Crystal record: Sc3Mn2Ge3 (Cmcm)

The starting structure is that of Sc3Co2Ge3 (Cmcm), with Co replaced by Mn.

VASP relaxed the atoms and the lattice in PBE, with PBE PAW potentials (Sc_sv, Mn_pv, Ge_d), a 520 eV cutoff, Gaussian smearing of 0.1 eV and 7×7×2 k-points along the computed cell's own vectors. The spins are collinear and spin–orbit coupling is left out, so no moment has an orbital part. An atom's moment is the part within a sphere round it, so the atoms' moments needn't add up to the cell's. In a test, such moments on V to Ni lay typically 0.2 to 0.4 μB from measured ordered moments. In a test, a search of spin orders like the one below ended with antiparallel spins for three in four known antiferromagnets, and with parallel ones for seven in eight ferromagnets.

Computing times, on virtual CPUs of a shared Intel Xeon server
Method | k-points | Work | Runs | Total CPU time
PBE (VASP) | 7×7×2 | 1 cell of 16 atoms, relaxed | 9 | 8.5 h
A total includes any relaxation, mostly from another method's geometry, and further runs for band edges, spin states, other properties or references, whose cells and meshes can differ.

The PBE formation energy is against the pure elements, each relaxed by the same method, and has no fitted corrections. In a test on known compounds, such values lay typically 0.05 eV per atom from measured enthalpies, and over 0.18 in one case of ten. It doesn't show whether the crystal is stable against other compounds.

The crystal is orthorhombic (Cmcm). Its 16-atom cell in POSCAR format:
Sc3Mn2Ge3
1.0
2.0192 -5.2569 0
2.0192 5.2569 0
0 0 13.2924
Sc Mn Ge
6 4 6
Direct
0.5709 0.4291 0.3848
0.4291 0.5709 0.6152
0.4291 0.5709 0.8848
0.5709 0.4291 0.1152
0.8506 0.1494 0.25
0.1494 0.8506 0.75
0.2796 0.7204 0.4144
0.7204 0.2796 0.5856
0.7204 0.2796 0.9144
0.2796 0.7204 0.0856
0.8909 0.1091 0.4572
0.1091 0.8909 0.5428
0.1091 0.8909 0.9572
0.8909 0.1091 0.0428
0.1548 0.8452 0.25
0.8452 0.1548 0.75

Spin moments in μB, in the same order of atoms:
PBE: −0.07 0.07 −0.07 0.07 0.00 0.00 2.70 −2.70 2.70 −2.70 0.00 0.00 0.00 0.00 0.00 0.00

Property | Method and value
Net spin moment of the 16-atom cell | PBE gives 0.00 μB
Formation energy | PBE gives −0.600 eV/atom
Volume | PBE gives 17.64 Å³ per atom

In PBE the state given has antiparallel spins that cancel, and no gap or one of under 0.1 eV. Its spins started with sizes of 4 μB on Mn. The crystal was first relaxed from a start with parallel spins, and two other patterns of signs were then tried at that geometry. The lower lay 23 meV per atom of Mn below the first state, so it was relaxed in its turn and is the one given. The first had parallel spins, with a net moment of 9.23 μB for this cell. An order that wasn't tried may lie lower. The relaxation kept the symmetry of the atoms and their starting spins. Any distortions of under 0.02 Å were then averaged out.